Trigonal KTaO2 from first principles

This crystal was modelled from LiNbO2 (R3m) by replacing Nb by Ta, then replacing Li by K.

Method
The geometry is from PBEsol (VASP, 520 eV cutoff) under symmetry constraints. Single-point runs followed with the hybrid HSE06 (Quantum ESPRESSO) and r2SCAN (Quantum ESPRESSO). Values from the machine-learned potential SevenNet-l3i5 follow a separate relaxation.

Computing times, on virtual CPUs of a shared AMD EPYC server
Method | k-points | One run
PBEsol (VASP) | 10×10×10 | not given
r2SCAN (Quantum ESPRESSO) | 10×10×10 | 3.1 min on 12 CPUs
TASK (VASP) | 10×10×10 | not given
DD-r2SCANH (VASP) | 6×6×6 | not given
HSE06 (Quantum ESPRESSO) | 6×6×6 | 93 min on 16 CPUs
RPA@r2SCAN (VASP) | n/a | not given
SevenNet-l3i5 | n/a | under 1 s on 1 CPU
One run is the wall time to compute the 4-atom cell from scratch, at fixed geometry with those k-points, plus any analysis of its bands, orbitals and charges, which differs between methods. One run of DD-r2SCANH (VASP) leaves out the run for its permittivity. The RPA's time for a cell covers about twenty starts of its program, on the primitive cell and several k-meshes, which count as one run.

The HSE06 k-mesh misses a band edge, which was reached by a step of 0.17 eV along the PBEsol bands.

Structure
The crystal is trigonal (R3m). Its primitive cell in extended XYZ format, in Å:
4
Lattice="-1.4906 2.5818 0 1.4906 2.5818 0 1.4906 -0.8606 -6.4881" pbc="T T T"
K 1.491 2.582 -0.033
O 0 3.442 -2.038
O 1.491 0.861 -4.618
Ta 1.491 2.582 -3.33

K has 6 O at 2.57 to 2.64 Å; Ta has 6 O at 2.15 Å.

Properties
Property | Method and value
Band gap (eV) | PBEsol gives 1.13, HSE06 gives 2.29, r2SCAN gives 1.68
Formation energy (eV/atom) | PBEsol gives −2.173, SevenNet-l3i5 gives −2.028
Volume per atom (Å³) | PBEsol gives 12.48, SevenNet-l3i5 gives 12.82
Mean static permittivity | PBEsol gives 10.9
Bulk modulus (GPa) | PBEsol gives 157, SevenNet-l3i5 gives 161
Harmonic-mean electron mass (m_e) | PBEsol gives 0.589, r2SCAN gives 0.754
Harmonic-mean hole mass (m_e) | PBEsol gives 0.50, r2SCAN gives 0.55
Mean electronic permittivity | PBEsol gives 7.63
Shear modulus (GPa) | PBEsol gives 95, SevenNet-l3i5 gives 73

In PBEsol the gap is indirect; the valence edge is mainly Ta d and O p.

Stability
At 0 K, PBEsol finds no imaginary vibration at the zone centre. The RPA's numerical error is about 5 meV per atom in a crystal with a clear gap and 15 in one without, or at times three times that, so it doesn't resolve smaller differences. In RPA@r2SCAN (VASP), at the PBEsol geometry and so with some strain energy, this crystal's formation energy from the elements is −2.255 eV/atom.